Relaxed structures: CoNi3Si8

Biaxial strain was applied to CoNi3Si8 in the (001) plane. Positive strain is tensile. The atoms and the rest of the lattice relaxed, so that the only stress is the imposed one.

CoNi3Si8 (Pm-3m), -1.5% biaxial strain in the (001) plane, relaxed in PBEsol (VASP):
{"group": "P4/mmm", "cell": {"a": 5.276, "c": 5.448}, "sites": [["Co", "1d", 0.5, 0.5, 0.5], ["Ni", "1b", 0, 0, 0.5], ["Ni", "2f", 0, 0.5, 0], ["Si", "8r", 0.2517, 0.2517, 0.2521]]}

CoNi3Si8 (Pm-3m), -0.75% biaxial strain in the (001) plane, relaxed in PBEsol (VASP):
{"group": "P4/mmm", "cell": {"a": 5.316, "c": 5.401}, "sites": [["Co", "1d", 0.5, 0.5, 0.5], ["Ni", "1b", 0, 0, 0.5], ["Ni", "2f", 0, 0.5, 0], ["Si", "8r", 0.2518, 0.2518, 0.252]]}

CoNi3Si8 (Pm-3m), +0.75% biaxial strain in the (001) plane, relaxed in PBEsol (VASP):
{"group": "P4/mmm", "cell": {"a": 5.396, "c": 5.314}, "sites": [["Co", "1d", 0.5, 0.5, 0.5], ["Ni", "1b", 0, 0, 0.5], ["Ni", "2f", 0, 0.5, 0], ["Si", "8r", 0.252, 0.252, 0.2518]]}

CoNi3Si8 (Pm-3m), +1.5% biaxial strain in the (001) plane, relaxed in PBEsol (VASP):
{"group": "P4/mmm", "cell": {"a": 5.436, "c": 5.274}, "sites": [["Co", "1d", 0.5, 0.5, 0.5], ["Ni", "1b", 0, 0, 0.5], ["Ni", "2f", 0, 0.5, 0], ["Si", "8r", 0.2521, 0.2521, 0.2517]]}

CoNi3Si8 (Pm-3m), +1.5% biaxial strain in the (001) plane, other dimensions held, relaxed in PBEsol (VASP):
{"group": "P4/mmm", "cell": {"a": 5.436, "c": 5.356}, "sites": [["Co", "1d", 0.5, 0.5, 0.5], ["Ni", "1b", 0, 0, 0.5], ["Ni", "2f", 0, 0.5, 0], ["Si", "8r", 0.2521, 0.2521, 0.2519]]}
